Relaxed structures: HfMo3Se2Te6

In HfMo3Se2Te6, one Te atom in 24 (site 5 of 6) was replaced by Cl, As or Bi. All runs used one cell of 48 atoms, in which the atoms and the lattice relaxed.

Cl substituting for Te (site 5 of 6) in HfMo3Se2Te6 (P3m1), 1 in 24, relaxed in r2SCAN+rVV10:
{"group": "P3m1", "cell": {"a": 7.12, "c": 27.577}, "sites": [["Cl", "1b", "1/3", "2/3", 0.177], ["Hf", "1b", "1/3", "2/3", 0.381], ["Hf", "3d", 0.3336, 0.1668, 0.3801], ["Mo", "1a", 0, 0, 0.1214], ["Mo", "1a", 0, 0, 0.6248], ["Mo", "1b", "1/3", "2/3", 0.8813], ["Mo", "3d", 0.0139, 0.507, 0.122], ["Mo", "3d", 0.3332, 0.1666, 0.8813], ["Mo", "3d", 0.5, 0, 0.6248], ["Se", "1a", 0, 0, 0.4391], ["Se", "1a", 0, 0, 0.9379], ["Se", "3d", 0.5, 0, 0.9377], ["Se", "3d", 0.5003, 0.0006, 0.4395], ["Te", "1a", 0, 0, 0.3083], ["Te", "1a", 0, 0, 0.8159], ["Te", "1b", "1/3", "2/3", 0.054], ["Te", "1b", "1/3", "2/3", 0.5598], ["Te", "1b", "1/3", "2/3", 0.6895], ["Te", "3d", 0.0011, 0.5005, 0.3083], ["Te", "3d", 0.3333, 0.1667, 0.5598], ["Te", "3d", 0.3333, 0.1667, 0.6895], ["Te", "3d", 0.3336, 0.1668, 0.1863], ["Te", "3d", 0.3387, 0.1694, 0.058], ["Te", "3d", 0.5, 0.0001, 0.8159]]}

Cl substituting for Te (site 5 of 6) in HfMo3Se2Te6 (P3m1), 1 in 24, relaxed in rVV10:
{"group": "P3m1", "cell": {"a": 7.218, "c": 27.699}, "sites": [["Cl", "1b", "1/3", "2/3", 0.1776], ["Hf", "1b", "1/3", "2/3", 0.3815], ["Hf", "3d", 0.3336, 0.1668, 0.3806], ["Mo", "1a", 0, 0, 0.121], ["Mo", "1a", 0, 0, 0.6249], ["Mo", "1b", "1/3", "2/3", 0.8813], ["Mo", "3d", 0.0133, 0.5067, 0.1217], ["Mo", "3d", 0.3332, 0.1666, 0.8814], ["Mo", "3d", 0.5, 0, 0.6249], ["Se", "1a", 0, 0, 0.4403], ["Se", "1a", 0, 0, 0.9388], ["Se", "3d", 0.5, 0, 0.9386], ["Se", "3d", 0.5004, 0.0007, 0.4406], ["Te", "1a", 0, 0, 0.3075], ["Te", "1a", 0, 0, 0.815], ["Te", "1b", "1/3", "2/3", 0.0527], ["Te", "1b", "1/3", "2/3", 0.559], ["Te", "1b", "1/3", "2/3", 0.6905], ["Te", "3d", 0.0013, 0.5007, 0.3074], ["Te", "3d", 0.3333, 0.1667, 0.6905], ["Te", "3d", 0.3333, 0.1667, 0.559], ["Te", "3d", 0.3335, 0.1668, 0.1869], ["Te", "3d", 0.3388, 0.1694, 0.0567], ["Te", "3d", 0.5, 0.0001, 0.815]]}

As substituting for Te (site 5 of 6) in HfMo3Se2Te6 (P3m1), 1 in 24, relaxed in r2SCAN+rVV10:
{"group": "P3m1", "cell": {"a": 7.133, "c": 27.515}, "sites": [["As", "1b", "1/3", "2/3", 0.1766], ["Hf", "1b", "1/3", "2/3", 0.381], ["Hf", "3d", 0.3336, 0.1668, 0.3793], ["Mo", "1a", 0, 0, 0.1227], ["Mo", "1a", 0, 0, 0.6246], ["Mo", "1b", "1/3", "2/3", 0.8819], ["Mo", "3d", 0.0066, 0.5033, 0.1225], ["Mo", "3d", 0.3333, 0.1666, 0.8818], ["Mo", "3d", 0.5, 0, 0.6245], ["Se", "1a", 0, 0, 0.4385], ["Se", "1a", 0, 0, 0.9384], ["Se", "3d", 0.5, 0.0001, 0.9384], ["Se", "3d", 0.5007, 0.0014, 0.439], ["Te", "1a", 0, 0, 0.3073], ["Te", "1a", 0, 0, 0.8164], ["Te", "1b", "1/3", "2/3", 0.0556], ["Te", "1b", "1/3", "2/3", 0.5596], ["Te", "1b", "1/3", "2/3", 0.6893], ["Te", "3d", 0, 0.5, 0.8164], ["Te", "3d", 0.0022, 0.5011, 0.3074], ["Te", "3d", 0.3325, 0.1662, 0.0578], ["Te", "3d", 0.3332, 0.1666, 0.5596], ["Te", "3d", 0.3334, 0.1667, 0.6894], ["Te", "3d", 0.3346, 0.1673, 0.1866]]}

As substituting for Te (site 5 of 6) in HfMo3Se2Te6 (P3m1), 1 in 24, relaxed in rVV10:
{"group": "P3m1", "cell": {"a": 7.23, "c": 27.635}, "sites": [["As", "1b", "1/3", "2/3", 0.1775], ["Hf", "1b", "1/3", "2/3", 0.3818], ["Hf", "3d", 0.3336, 0.1668, 0.38], ["Mo", "1a", 0, 0, 0.1221], ["Mo", "1a", 0, 0, 0.6246], ["Mo", "1b", "1/3", "2/3", 0.8818], ["Mo", "3d", 0.0068, 0.5034, 0.122], ["Mo", "3d", 0.3333, 0.1666, 0.8818], ["Mo", "3d", 0.5, 0, 0.6246], ["Se", "1a", 0, 0, 0.44], ["Se", "1a", 0, 0, 0.9391], ["Se", "3d", 0.5, 0.0001, 0.939], ["Se", "3d", 0.5007, 0.0014, 0.4405], ["Te", "1a", 0, 0, 0.3067], ["Te", "1a", 0, 0, 0.8153], ["Te", "1b", "1/3", "2/3", 0.0543], ["Te", "1b", "1/3", "2/3", 0.5588], ["Te", "1b", "1/3", "2/3", 0.6903], ["Te", "3d", 0, 0.5, 0.8153], ["Te", "3d", 0.0025, 0.5012, 0.3067], ["Te", "3d", 0.3327, 0.1663, 0.0564], ["Te", "3d", 0.3332, 0.1666, 0.5588], ["Te", "3d", 0.3334, 0.1667, 0.6903], ["Te", "3d", 0.3346, 0.1673, 0.187]]}

Bi substituting for Te (site 5 of 6) in HfMo3Se2Te6 (P3m1), 1 in 24, relaxed in r2SCAN+rVV10:
{"group": "P3m1", "cell": {"a": 7.124, "c": 27.818}, "sites": [["Bi", "1b", "1/3", "2/3", 0.1911], ["Hf", "1b", "1/3", "2/3", 0.3824], ["Hf", "3d", 0.3333, 0.1667, 0.3828], ["Mo", "1a", 0, 0, 0.1181], ["Mo", "1a", 0, 0, 0.6258], ["Mo", "1b", "1/3", "2/3", 0.8804], ["Mo", "3d", 0.0001, 0.5, 0.6258], ["Mo", "3d", 0.0057, 0.5029, 0.1174], ["Mo", "3d", 0.3333, 0.1667, 0.8804], ["Se", "1a", 0, 0, 0.4414], ["Se", "1a", 0, 0, 0.9363], ["Se", "3d", 0.0001, 0.5001, 0.9364], ["Se", "3d", 0.0004, 0.5002, 0.4413], ["Te", "1a", 0, 0, 0.3108], ["Te", "1a", 0, 0, 0.8156], ["Te", "1b", "1/3", "2/3", 0.0531], ["Te", "1b", "1/3", "2/3", 0.5615], ["Te", "1b", "1/3", "2/3", 0.6899], ["Te", "3d", 0.3329, 0.1664, 0.182], ["Te", "3d", 0.3333, 0.1667, 0.6899], ["Te", "3d", 0.3334, 0.1667, 0.5615], ["Te", "3d", 0.3342, 0.1671, 0.054], ["Te", "3d", 0.5, 0, 0.8156], ["Te", "3d", 0.5003, 0.0007, 0.3109]]}

Bi substituting for Te (site 5 of 6) in HfMo3Se2Te6 (P3m1), 1 in 24, relaxed in rVV10:
{"group": "P3m1", "cell": {"a": 7.221, "c": 27.919}, "sites": [["Bi", "1b", "1/3", "2/3", 0.1924], ["Hf", "1b", "1/3", "2/3", 0.3828], ["Hf", "3d", 0.3334, 0.1667, 0.3834], ["Mo", "1a", 0, 0, 0.1181], ["Mo", "1a", 0, 0, 0.6256], ["Mo", "1b", "1/3", "2/3", 0.8803], ["Mo", "3d", 0, 0.5, 0.6257], ["Mo", "3d", 0.0052, 0.5026, 0.1174], ["Mo", "3d", 0.3333, 0.1667, 0.8803], ["Se", "1a", 0, 0, 0.4426], ["Se", "1a", 0, 0, 0.937], ["Se", "3d", 0.0001, 0.5001, 0.9371], ["Se", "3d", 0.0005, 0.5002, 0.4425], ["Te", "1a", 0, 0, 0.3098], ["Te", "1a", 0, 0, 0.8145], ["Te", "1b", "1/3", "2/3", 0.0522], ["Te", "1b", "1/3", "2/3", 0.5604], ["Te", "1b", "1/3", "2/3", 0.6908], ["Te", "3d", 0.3329, 0.1664, 0.183], ["Te", "3d", 0.3333, 0.1667, 0.6907], ["Te", "3d", 0.3334, 0.1667, 0.5604], ["Te", "3d", 0.3342, 0.1671, 0.053], ["Te", "3d", 0.5, 0, 0.8145], ["Te", "3d", 0.5004, 0.0009, 0.3099]]}
